Relaxed structures: Ge7Si

In Ge7Si, every Ge atom was replaced by C, Sn or Pb. Each began in the structure of Ge7Si, and the atoms and the lattice relaxed within its symmetry.

Ge7Si (P-4m2), relaxed in LAK (VASP):
{"group": "P-4m2", "cell": {"a": 4.065, "c": 11.469}, "sites": [["Ge", "1a", 0, 0, 0], ["Ge", "2f", 0.5, 0.5, 0.2529], ["Ge", "2g", 0, 0.5, 0.3799], ["Ge", "2g", 0, 0.5, 0.8735], ["Si", "1d", 0, 0, 0.5]]}

C7Si (P-4m2), relaxed in r2SCAN (VASP):
{"group": "P-4m2", "cell": {"a": 2.649, "c": 7.69}, "sites": [["C", "1a", 0, 0, 0], ["C", "2f", 0.5, 0.5, 0.2297], ["C", "2g", 0, 0.5, 0.342], ["C", "2g", 0, 0.5, 0.8856], ["Si", "1d", 0, 0, 0.5]]}

C7Si (P-4m2), relaxed in PBEsol (Quantum ESPRESSO):
{"group": "P-4m2", "cell": {"a": 2.639, "c": 7.692}, "sites": [["C", "1a", 0, 0, 0], ["C", "2f", 0.5, 0.5, 0.2289], ["C", "2g", 0, 0.5, 0.3399], ["C", "2g", 0, 0.5, 0.8861], ["Si", "1d", 0, 0, 0.5]]}

C7Si (P-4m2), relaxed in LAK (VASP):
{"group": "P-4m2", "cell": {"a": 2.659, "c": 7.716}, "sites": [["C", "1a", 0, 0, 0], ["C", "2f", 0.5, 0.5, 0.2302], ["C", "2g", 0, 0.5, 0.3429], ["C", "2g", 0, 0.5, 0.8853], ["Si", "1d", 0, 0, 0.5]]}

C7Si (P-4m2), relaxed in TM (VASP):
{"group": "P-4m2", "cell": {"a": 2.638, "c": 7.684}, "sites": [["C", "1a", 0, 0, 0], ["C", "2f", 0.5, 0.5, 0.2287], ["C", "2g", 0, 0.5, 0.3404], ["C", "2g", 0, 0.5, 0.8861], ["Si", "1d", 0, 0, 0.5]]}

Sn7Si (P-4m2), relaxed in r2SCAN (VASP):
{"group": "P-4m2", "cell": {"a": 4.539, "c": 12.883}, "sites": [["Si", "1d", 0, 0, 0.5], ["Sn", "1a", 0, 0, 0], ["Sn", "2f", 0.5, 0.5, 0.2595], ["Sn", "2g", 0, 0.5, 0.3899], ["Sn", "2g", 0, 0.5, 0.8701]]}

Sn7Si (P-4m2), relaxed in PBEsol (Quantum ESPRESSO):
{"group": "P-4m2", "cell": {"a": 4.516, "c": 12.813}, "sites": [["Si", "1d", 0, 0, 0.5], ["Sn", "1a", 0, 0, 0], ["Sn", "2f", 0.5, 0.5, 0.2598], ["Sn", "2g", 0, 0.5, 0.3902], ["Sn", "2g", 0, 0.5, 0.8699]]}

Sn7Si (P-4m2), relaxed in LAK (VASP):
{"group": "P-4m2", "cell": {"a": 4.635, "c": 13.183}, "sites": [["Si", "1d", 0, 0, 0.5], ["Sn", "1a", 0, 0, 0], ["Sn", "2f", 0.5, 0.5, 0.2599], ["Sn", "2g", 0, 0.5, 0.3902], ["Sn", "2g", 0, 0.5, 0.8699]]}

Sn7Si (P-4m2), relaxed in TM (VASP):
{"group": "P-4m2", "cell": {"a": 4.512, "c": 12.768}, "sites": [["Si", "1d", 0, 0, 0.5], ["Sn", "1a", 0, 0, 0], ["Sn", "2f", 0.5, 0.5, 0.26], ["Sn", "2g", 0, 0.5, 0.3908], ["Sn", "2g", 0, 0.5, 0.87]]}

Pb7Si (P-4m2), unstable to distortion according to a learned potential, relaxed in PBEsol (Quantum ESPRESSO):
{"group": "P-4m2", "cell": {"a": 4.693, "c": 13.802}, "sites": [["Pb", "1a", 0, 0, 0], ["Pb", "2f", 0.5, 0.5, 0.263], ["Pb", "2g", 0, 0.5, 0.3957], ["Pb", "2g", 0, 0.5, 0.8675], ["Si", "1d", 0, 0, 0.5]]}

Pb7Si (P-4m2), unstable to distortion according to a learned potential, relaxed in LAK (VASP):
{"group": "P-4m2", "cell": {"a": 4.855, "c": 14.397}, "sites": [["Pb", "1a", 0, 0, 0], ["Pb", "2f", 0.5, 0.5, 0.2626], ["Pb", "2g", 0, 0.5, 0.3956], ["Pb", "2g", 0, 0.5, 0.8672], ["Si", "1d", 0, 0, 0.5]]}

Pb7Si (P-4m2), unstable to distortion according to a learned potential, relaxed in TM (VASP):
{"group": "P-4m2", "cell": {"a": 4.678, "c": 13.953}, "sites": [["Pb", "1a", 0, 0, 0], ["Pb", "2f", 0.5, 0.5, 0.2637], ["Pb", "2g", 0, 0.5, 0.3967], ["Pb", "2g", 0, 0.5, 0.8671], ["Si", "1d", 0, 0, 0.5]]}
